Relaxed structures: TiO2

Films of TiO2 with (010) faces were cut to different thicknesses. Each has the bulk's composition, and bare surfaces. The in-plane lattice was held at the bulk's, and all atoms relaxed.

The (010) surface of TiO2 (Pnma), 3.8 Å film, relaxed in PBE (Quantum ESPRESSO):
12
Lattice="9.0502 0 0 0 5.9773 0 0 0 14.8861" pbc="T T F"
O 8.646 2.973 6.268
O 4.929 5.962 6.268
O 2.331 1.596 6.711
O 2.194 4.585 6.711
Ti 3.245 0.057 7.011
Ti 1.28 3.045 7.011
Ti 7.77 2.932 7.875
Ti 5.805 5.92 7.875
O 6.856 1.392 8.175
O 6.719 4.381 8.175
O 4.121 0.016 8.618
O 0.404 3.004 8.618

The (010) surface of TiO2 (Pnma), 5.7 Å film, relaxed in PBE (Quantum ESPRESSO):
18
Lattice="9.0502 0 0 0 5.9773 0 0 0 16.7721" pbc="T T F"
O 2.227 1.454 5.875
O 2.298 4.442 5.875
Ti 1.654 2.962 6.709
Ti 2.871 5.95 6.709
O 4.683 0.016 6.914
O 8.892 3.005 6.914
Ti 5.762 0.031 8.386
O 6.77 1.537 8.386
O 2.394 2.933 8.386
Ti 7.813 3.02 8.386
O 6.805 4.526 8.386
O 2.131 5.921 8.386
O 4.683 0.016 9.858
O 8.892 3.005 9.858
Ti 1.654 2.962 10.063
Ti 2.871 5.95 10.063
O 2.227 1.454 10.898
O 2.298 4.442 10.898

The (010) surface of TiO2 (Pnma), 7.5 Å film, relaxed in PBE (Quantum ESPRESSO):
24
Lattice="9.0502 0 0 0 5.9773 0 0 0 18.6582" pbc="T T F"
O 2.286 1.534 6.295
O 2.239 4.523 6.295
O 8.584 2.983 6.419
O 4.991 5.972 6.419
Ti 3.205 0.025 6.75
Ti 1.321 3.013 6.75
O 6.786 1.488 8.117
Ti 7.841 2.984 8.134
O 6.789 4.477 8.117
Ti 5.734 5.973 8.134
O 3.637 0.021 8.524
O 0.888 3.01 8.524
O 8.162 2.967 10.134
O 5.413 5.956 10.134
Ti 3.316 0.005 10.524
O 2.261 1.501 10.542
Ti 1.209 2.993 10.524
O 2.264 4.489 10.542
Ti 7.73 2.964 11.908
Ti 5.846 5.952 11.908
O 4.059 0.005 12.24
O 0.466 2.994 12.24
O 6.811 1.454 12.363
O 6.764 4.443 12.363
